Trigonal Pb7SSe5Te from first principles

Pb7SSe5Te was modelled from Ge7SSe5Te (R3m; itself made from GeSe by substitution) by replacing Ge by Pb.

r2SCAN: meta-GGA DFT (VASP), gave the structure
HSE06: hybrid DFT (VASP), at the r2SCAN geometry
PBEsol: plane-wave DFT (VASP), relaxed for itself

Computing times, on virtual CPUs of a shared AMD EPYC server
Method | k-points | One run
r2SCAN (VASP) | 7×7×7 | 5.7 min on 16 CPUs
PBEsol (VASP) | 7×7×7 | 3.3 min on 16 CPUs
SCAN+rVV10 (VASP) | 7×7×7 | 8.7 min on 8 CPUs
HSE06 (VASP) | 4×4×4 | 68 min on 16 CPUs
One run is the wall time to compute the 14-atom cell from scratch, at fixed geometry with those k-points, plus any analysis of its bands, orbitals and charges, which differs between methods. Semilocal runs correct the energies, forces and stresses of HSE06 (VASP) for a coarse k-mesh, and a single run's time leaves them out.

Spin-orbit coupling is left out of the properties listed below, though the crystal holds Pb and Te. The formation energy's elemental references include the S8 molecule. The HSE06 k-mesh is coarse, which can put its gap about 0.1 eV off.

data_Pb7SSe5Te
_symmetry_space_group_name_H-M 'R3m'
_symmetry_Int_Tables_number 160
_cell_length_a 4.384
_cell_length_b 4.384
_cell_length_c 75.12
_cell_angle_alpha 90
_cell_angle_beta 90
_cell_angle_gamma 120
loop_
_atom_site_label
_atom_site_fract_x
_atom_site_fract_y
_atom_site_fract_z
S1 0 0 0.498
Pb1 0 0 0.0008
Pb2 0 0 0.7148
Pb3 0 0 0.4288
Pb4 0 0 0.1427
Pb5 0 0 0.8531
Pb6 0 0 0.5731
Pb7 0 0 0.2869
Se1 0 0 0.3577
Se2 0 0 0.0717
Se3 0 0 0.7857
Se4 0 0 0.9299
Se5 0 0 0.6438
Te1 0 0 0.2131

Property | r2SCAN | HSE06 | PBEsol
Band gap (eV) | 0.73 | 0.87 | 0.24
Formation energy (eV/atom) | −0.650 | n/a | −0.513
Volume per atom (Å³) | 29.77 | n/a | 28.65

In r2SCAN the gap is direct; the valence edge is mainly Se p and Pb s; the conduction edge is mainly Pb p.

At 0 K, the machine-learned potential PET-OMAD-S finds no imaginary vibration in a supercell of 56 atoms.